Crystal record: TiSbTe (Immm)

The starting structure is a calculated one from the Alexandria database (agm002191398).

We optimised the atoms and lattice with plane-wave r2SCAN in our DFT code, keeping the symmetry. For comparison we relaxed it with PBEsol (our DFT code) and the machine-learned potential PET-MAD-S 1.6.

Computing times, on virtual CPUs of a shared AMD EPYC server
Method | k-points | One run
r2SCAN (our DFT code) | 11×11×11 | 77 s on 2 CPUs
r2SCAN (VASP) | 11×11×11 | not given
PBEsol (our DFT code) | 11×11×11 | 84 s on 2 CPUs
r2SCAN+SOC (our DFT code) | 11×11×11 | 2.1 min on 6 CPUs
r2SCAN-L (VASP) | 11×11×11 | not given
HSE06 (our DFT code) | 10×10×10 | 69 s on 16 CPUs
HISS (our DFT code) | 10×10×10 | 57 s on 16 CPUs
PET-MAD-S 1.6 | n/a | under 1 s on 1 CPU
One run is the wall time to compute the 6-atom cell from scratch, at fixed geometry with those k-points, plus any analysis of its bands, orbitals and charges, which differs between methods.

The density of states is a broadened average over interpolated bands, and can be 20% or more from the value at the Fermi level itself.

data_TiSbTe
_symmetry_space_group_name_H-M 'Immm'
_symmetry_Int_Tables_number 71
_cell_length_a 3.767
_cell_length_b 5.688
_cell_length_c 13.061
_cell_angle_alpha 90
_cell_angle_beta 90
_cell_angle_gamma 90
loop_
_atom_site_label
_atom_site_fract_x
_atom_site_fract_y
_atom_site_fract_z
Ti1 0 0 0.3732
Sb1 0 0.2471 0
Te1 0.5 0 0.2117

At 0 K, PBEsol finds no imaginary vibration at the zone centre.

Formation energy (eV/atom): r2SCAN gives −0.588, PBEsol gives −0.588, PET-MAD-S 1.6 gives −0.594
Volume per atom (Å³): r2SCAN gives 23.32, PBEsol gives 22.37, PET-MAD-S 1.6 gives 23.54
Bulk modulus (GPa): PBEsol gives 85, PET-MAD-S 1.6 gives 73
Density of states at E_F (states/eV per atom): r2SCAN gives 0.19, PBEsol gives 0.19
Shear modulus (GPa): PBEsol gives 58, PET-MAD-S 1.6 gives 41
Debye temperature from elasticity (K): PBEsol gives 328, PET-MAD-S 1.6 gives 279
Highest phonon at Γ (cm⁻¹): PBEsol gives 280, PET-MAD-S 1.6 gives 269

It has no band gap in r2SCAN. It has none in HSE06 or HISS either.